Crystal record: ScFeO3 (R3c)

This crystal was derived from BiFeO3 (R3c) by replacing Bi by Sc.

We optimised the atoms and lattice with plane-wave PBE in VASP, keeping the symmetry. For comparison we relaxed it with the machine-learned potential MACE-MPA-0.

Computing times, on virtual CPUs of a shared server
Method | k-points | One run
PBE (VASP) | 7×7×7 | 2.4 min on 4 CPUs
r2SCAN+rVV10 (VASP) | 7×7×7 | 5.7 min on 6 CPUs
MACE-MPA-0 | n/a | under 1 s on 1 CPU
One run is the wall time to compute the 10-atom cell from scratch, at fixed geometry with those k-points, plus any analysis of its bands, orbitals and charges, which differs between methods.

Bulk ScFeO3 was computed with parallel spins. At its relaxed geometry under PBE, one antiparallel start ends about 310 meV per magnetic atom lower, so the moment, gap and stability given are not the ground state's.

The crystal is trigonal (R3c). Its primitive cell in JSON:
{"lattice_angstrom": [[2.6269, 1.5167, 4.7476], [-2.6269, 1.5167, 4.7476], [0.0, -3.0333, 4.7476]], "species": ["O", "O", "O", "O", "O", "O", "Fe", "Fe", "Sc", "Sc"], "fractional": [[0.574, 0.186, 0.9002], [0.9002, 0.574, 0.186], [0.186, 0.9002, 0.574], [0.686, 0.074, 0.4002], [0.4002, 0.686, 0.074], [0.074, 0.4002, 0.686], [0.7738, 0.7738, 0.7738], [0.2738, 0.2738, 0.2738], [0.489, 0.489, 0.489], [0.989, 0.989, 0.989]]}

Method | Band gap (eV) | Formation energy (eV/atom) | Spin moment per atom (μB) | Volume per atom (Å³)
PBE | 0.22 | −2.308 | 1.00 | 11.35
MACE-MPA-0 | n/a | n/a | n/a | 11.32

The PBE gap is so narrow that the bands may be crossed or inverted. In Quantum ESPRESSO, PBE gives a band gap of 0.42 eV. r2SCAN+rVV10 in the program VASP disagrees on the band gap, giving 1.22 eV.

The measured lattice constant a is 5.1968 Å (quoted by Lovesey et al., 2016; one of 2 reports), while PBE gives 5.254 Å. The measured lattice constant c is 13.9363 Å (quoted by Lovesey et al., 2016; one of 2 reports), while PBE gives 14.243 Å. The measured volume per atom is 10.86 Å³ (quoted by Lovesey et al., 2016), while PBE gives 11.35 Å³. The measured ordered moment of Fe is 3.71 μB at 5 K (quoted by Lovesey et al., 2016; it includes the orbital moment), while PBE gives 3.98 μB.

At 0 K, MACE-MPA-0 finds no imaginary vibration in a supercell of 80 atoms.